Relaxed structures: Ag6GeSO8

In Ag6GeSO8, one Ag atom in 12 (5-fold site) was replaced by Au or Hg. All runs used one cell of 32 atoms, in which the atoms and the lattice relaxed.

Ag6GeSO8 (I41/amd), relaxed in LDA (SIESTA):
{"group": "I4_1/amd", "origin": 2, "cell": {"a": 6.787, "c": 17.992}, "sites": [["Ag", "8e", 0, 0.25, 0.1019], ["Ag", "16f", 0.2113, 0, 0], ["Ge", "4a", 0, 0.25, 0.875], ["O", "16h", 0, 0.03, 0.8215], ["O", "16h", 0, 0.069, 0.4228], ["S", "4b", 0, 0.25, 0.375]]}

Au substituting for Ag (5-fold site) in Ag6GeSO8 (I41/amd), 1 in 12, relaxed in r2SCAN (our DFT code):
32
Lattice="0 -6.9315 -0.0167 -7.0246 0 0 3.5123 -3.4878 -9.1975" pbc="T T T"
Ag 0.017 -3.476 -8.854
O -3.433 -9.196 -8.401
O -1.498 -6.855 -8.268
O -3.6 -4.692 -8.345
O 1.411 -7.084 -8.171
Ag -1.561 -8.681 -6.913
Au 1.311 -8.681 -6.913
Ag -1.485 -5.215 -6.904
Ag 1.469 -5.215 -6.904
O 1.411 -3.346 -5.637
O -3.6 -5.738 -5.464
O -1.498 -3.575 -5.541
O -3.433 -8.165 -5.424
Ag 0.017 -6.954 -4.955
S -3.495 -6.938 -4.591
Ge -0.03 -3.469 -4.591
Ag -3.519 -3.47 -4.269
O -2.259 -6.844 -3.77
O -4.686 -7.003 -3.708
O 0.115 -4.941 -3.641
O -0.035 -2.03 -3.581
Ag -5.235 -4.934 -2.328
Ag -1.718 -4.915 -2.322
Ag -5.23 -2.027 -2.289
Ag -1.723 -2.009 -2.283
O -3.548 -4.913 -1.03
O -3.397 -2.001 -0.97
O -5.771 -7.03 -0.858
O -1.174 -6.871 -0.92
Ag -0.007 -3.473 -0.342
S -7.007 -6.936 -0.037
Ge -3.542 -3.474 -0.021

Au substituting for Ag (5-fold site) in Ag6GeSO8 (I41/amd), 1 in 12, relaxed in PBEsol (our DFT code):
32
Lattice="0 -6.8706 -0.0075 -6.9329 0 0 3.4665 -3.4451 -9.1488" pbc="T T T"
Ag 0.007 -3.433 -8.746
O -3.386 -9.09 -8.324
O -3.563 -4.661 -8.291
O -1.509 -6.779 -8.208
O 1.432 -7.014 -8.126
Ag -1.512 -8.596 -6.868
Au 1.32 -8.596 -6.868
Ag -1.46 -5.16 -6.864
Ag 1.431 -5.16 -6.864
O 1.432 -3.307 -5.603
O -1.509 -3.541 -5.521
O -3.386 -8.101 -5.412
O -3.563 -5.66 -5.437
Ag 0.007 -6.888 -4.983
S -3.453 -6.87 -4.566
Ge -0.029 -3.432 -4.564
Ag -3.461 -3.427 -4.175
O -4.651 -6.947 -3.678
O -2.211 -6.779 -3.738
O 0.116 -4.921 -3.616
O -0.046 -1.971 -3.563
Ag -5.169 -4.881 -2.312
Ag -1.698 -4.858 -2.305
Ag -5.165 -2.017 -2.275
Ag -1.703 -1.994 -2.268
O -3.513 -4.904 -1.017
O -3.35 -1.954 -0.964
O -1.184 -6.8 -0.91
O -5.677 -6.967 -0.85
Ag 0.005 -3.448 -0.405
Ge -3.496 -3.444 -0.016
S -6.92 -0.005 -0.014

Au substituting for Ag (5-fold site) in Ag6GeSO8 (I41/amd), 1 in 12, relaxed in LDA (SIESTA):
32
Lattice="0 -6.7603 -0.0134 -6.8098 0 0 3.4049 -3.3978 -9.0318" pbc="T T T"
Ag 0.002 -3.39 -8.607
O -3.341 -8.931 -8.203
O -3.479 -4.625 -8.173
O 1.471 -6.874 -8.052
O -1.518 -6.704 -8.109
Ag -1.471 -8.464 -6.786
Au 1.357 -8.464 -6.786
Ag -1.464 -5.083 -6.779
Ag 1.412 -5.083 -6.779
O 1.471 -3.293 -5.506
O -3.341 -7.996 -5.368
O -3.479 -5.542 -5.385
O -1.518 -3.463 -5.449
Ag 0.002 -6.777 -4.951
S -3.396 -6.763 -4.516
Ge -0.022 -3.38 -4.51
Ag -3.408 -3.378 -4.091
O -2.153 -6.696 -3.677
O -4.607 -6.822 -3.637
O 0.081 -4.886 -3.579
O -0.021 -1.901 -3.532
Ag -5.089 -4.838 -2.272
Ag -1.676 -4.789 -2.282
Ag -1.685 -1.931 -2.254
Ag -5.081 -1.981 -2.244
O -3.426 -4.868 -0.994
O -5.558 -6.834 -0.862
O -1.202 -6.708 -0.902
O -3.323 -1.883 -0.947
Ag -0.003 -3.391 -0.435
Ge -3.427 -3.389 -0.016
S -6.801 -0.006 -0.01

Hg substituting for Ag (5-fold site) in Ag6GeSO8 (I41/amd), 1 in 12, relaxed in r2SCAN (our DFT code):
32
Lattice="0 -7.0794 0.0105 -6.9511 0 0 3.4756 -3.5254 -9.1499" pbc="T T T"
S 3.464 -3.536 -9.14
Ag -0.023 -3.546 -8.832
O -3.483 -4.761 -8.301
O -3.496 -9.41 -8.247
O 1.489 -7.075 -8.186
O -1.447 -7.074 -8.145
Ag -1.479 -8.839 -6.853
Hg 1.421 -8.839 -6.853
Ag -1.452 -5.299 -6.859
Ag 1.475 -5.299 -6.859
O -1.447 -3.524 -5.572
O -3.496 -8.267 -5.46
O 1.489 -3.522 -5.531
O -3.483 -5.837 -5.416
Ag -0.023 -7.051 -4.886
S -3.487 -7.062 -4.577
Ge -0.005 -3.528 -4.558
Ag -3.442 -3.547 -4.212
O -4.698 -7.078 -3.721
O -2.27 -7.09 -3.73
O 0.006 -4.999 -3.593
O 0.004 -2.045 -3.606
Ag -5.205 -5.019 -2.281
Ag -1.73 -5.023 -2.274
Ag -1.729 -2.053 -2.286
Ag -5.205 -2.049 -2.294
O -3.471 -5.027 -0.961
O -3.47 -2.073 -0.974
O -5.745 -7.061 -0.827
O -1.223 -7.074 -0.836
Ag 0.034 -3.525 -0.356
Ge -3.481 -3.545 -0.009

Hg substituting for Ag (5-fold site) in Ag6GeSO8 (I41/amd), 1 in 12, relaxed in PBEsol (our DFT code):
32
Lattice="0 -7.0175 0.0169 -6.8597 0 0 3.4299 -3.4863 -9.1067" pbc="T T T"
S 3.422 -3.494 -9.095
Ag -0.019 -3.508 -8.731
O -3.45 -9.297 -8.192
O 1.508 -6.978 -8.152
O -3.426 -4.723 -8.248
O -1.458 -7.01 -8.092
Ag -1.457 -8.755 -6.815
Hg 1.391 -8.755 -6.815
Ag -1.423 -5.246 -6.824
Ag 1.451 -5.246 -6.824
O -1.458 -3.482 -5.555
O 1.508 -3.514 -5.495
O -3.45 -8.213 -5.438
O -3.426 -5.769 -5.4
Ag -0.019 -6.984 -4.917
S -3.438 -6.998 -4.552
Ge -0.005 -3.501 -4.533
Ag -3.399 -3.521 -4.136
O -4.659 -7.008 -3.694
O -2.216 -7.032 -3.698
O -0.01 -4.984 -3.562
O 0.005 -1.996 -3.591
Ag -5.14 -4.963 -2.263
Ag -1.713 -4.967 -2.253
Ag -5.143 -2.04 -2.288
Ag -1.711 -2.043 -2.277
O -3.425 -5.011 -0.95
O -3.44 -2.022 -0.978
O -5.646 -6.992 -0.826
O -1.229 -7.016 -0.829
Ag 0.031 -3.485 -0.404
Ge -3.435 -3.506 -0.007

Hg substituting for Ag (5-fold site) in Ag6GeSO8 (I41/amd), 1 in 12, relaxed in LDA (SIESTA):
32
Lattice="0 -6.8869 0.0241 -6.7519 0 0 3.376 -3.4117 -8.9697" pbc="T T T"
S 3.37 -3.414 -8.963
Ag -0.017 -3.433 -8.555
O -3.408 -9.075 -8.056
O -3.361 -4.643 -8.109
O -1.481 -6.874 -7.985
O 1.533 -6.82 -8.05
Ag -1.457 -8.585 -6.706
Hg 1.354 -8.585 -6.706
Ag -1.42 -5.141 -6.718
Ag 1.447 -5.141 -6.718
O -1.481 -3.409 -5.451
O -3.408 -8.095 -5.356
O 1.533 -3.463 -5.387
O -3.361 -5.64 -5.327
Ag -0.017 -6.85 -4.881
S -3.382 -6.869 -4.474
Ge -0.002 -3.435 -4.463
Ag -3.343 -3.441 -4.033
O -4.608 -6.867 -3.615
O -2.156 -6.908 -3.618
O 0.01 -1.902 -3.561
O -0.014 -4.938 -3.52
Ag -5.065 -1.972 -2.252
Ag -5.051 -4.885 -2.231
Ag -1.689 -4.899 -2.215
Ag -1.675 -1.986 -2.236
O -3.366 -4.969 -0.906
O -3.39 -1.933 -0.947
O -1.233 -6.891 -0.828
O -5.532 -6.85 -0.824
Ag 0.033 -3.43 -0.434
Ge -3.378 -3.436 -0.004
